CaMnO3 (Pnma)

The starting structure is Materials Project mp-19201.

Method
VASP relaxed the atoms and the lattice in PBE+U, with PBE PAW potentials (O, Ca_pv, Mn_pv), a 520 eV cutoff, Gaussian smearing of 0.05 eV, U = 3.9 eV on Mn d and 4×3×4 k-points along the computed cell's own vectors. r2SCAN was run once at that geometry, with no U, from the same starting spins. The spins are collinear and spin–orbit coupling is left out, so no moment has an orbital part. An atom's moment is the part within a sphere round it, so the atoms' moments needn't add up to the cell's. In a test, such moments on V to Ni lay typically 0.2 to 0.4 μB from measured ordered moments. In a test, a search of spin orders like the one below ended with antiparallel spins for three in four known antiferromagnets, and with parallel ones for seven in eight ferromagnets.

Computing times, on virtual CPUs of a shared Intel Xeon server
Method | k-points | Work | Runs | Total CPU time
PBE+U (VASP) | 4×3×4 | 1 cell of 20 atoms, relaxed | 4 | 52 min
r2SCAN (VASP) | 4×3×4 | 1 cell of 20 atoms, fixed geometry | 1 | 28 min
A total includes any relaxation, mostly from another method's geometry, and further runs for band edges, spin states, other properties or references, whose cells and meshes can differ.

The PBE+U formation energy is against the pure elements, each relaxed by the same method but with no U on Mn. It includes the fitted corrections of Wang et al. (2021) that the Materials Project uses: −0.687 eV for each O and −1.668 eV for each Mn. In a test on known compounds, such values lay typically 0.05 eV per atom from measured enthalpies, and over 0.18 in one case of ten. It doesn't show whether the crystal is stable against other compounds.

Results
Property | Method and value
Net spin moment of the 20-atom cell | PBE+U gives 12.00 μB, r2SCAN gives 12.00 μB
Formation energy | PBE+U gives −2.514 eV/atom
Volume | PBE+U gives 10.83 Å³ per atom

In PBE+U the state given has parallel spins, and a gap at the computed k-points. Its spins started with sizes of 5 μB on Mn. The crystal was first relaxed from a start with parallel spins, and two other patterns of signs were then tried at that geometry. The first state is the one given. The nearest other had antiparallel spins that cancel, and lay 8 meV per atom of Mn above it. So small a difference leaves the true order open. The relaxation kept the symmetry of the atoms and their starting spins. Any distortions of under 0.02 Å were then averaged out.

Structure
The crystal is orthorhombic (Pnma). Its 20-atom cell in JSON:
{"lattice_angstrom": [[5.398, 0.0, 0.0], [0.0, 7.5463, 0.0], [0.0, 0.0, 5.3177]], "species": ["O", "O", "O", "O", "O", "O", "O", "O", "O", "O", "O", "O", "Ca", "Ca", "Ca", "Ca", "Mn", "Mn", "Mn", "Mn"], "fractional": [[0.9806, 0.25, 0.4207], [0.4806, 0.25, 0.0793], [0.0194, 0.75, 0.5793], [0.5194, 0.75, 0.9207], [0.7919, 0.0411, 0.7938], [0.2919, 0.4589, 0.7062], [0.2081, 0.5411, 0.2062], [0.7081, 0.9589, 0.2938], [0.2081, 0.9589, 0.2062], [0.7081, 0.5411, 0.2938], [0.7919, 0.4589, 0.7938], [0.2919, 0.0411, 0.7062], [0.5464, 0.25, 0.5096], [0.0464, 0.25, 0.9904], [0.4536, 0.75, 0.4904], [0.9536, 0.75, 0.0096], [0.5, 0.0, 0.0], [0.0, 0.5, 0.5], [0.5, 0.5, 0.0], [0.0, 0.0, 0.5]]}

Spin moments in μB, in the same order of atoms:
PBE+U: −0.07 −0.07 −0.07 −0.07 −0.07 −0.07 −0.07 −0.07 −0.07 −0.07 −0.07 −0.07 0.01 0.01 0.01 0.01 3.16 3.16 3.16 3.16
r2SCAN: 0.02 0.02 0.02 0.02 0.01 0.01 0.01 0.01 0.01 0.01 0.01 0.01 0.01 0.01 0.01 0.01 2.88 2.88 2.88 2.88

Experiment
The measured magnetic order is antiferromagnetic (quoted by Günter et al., 2012). The measured formation enthalpy is −2.566 eV/atom (quoted by Saldana-Greco et al., 2015; it is an enthalpy at finite temperature), while PBE+U gives −2.514 eV/atom.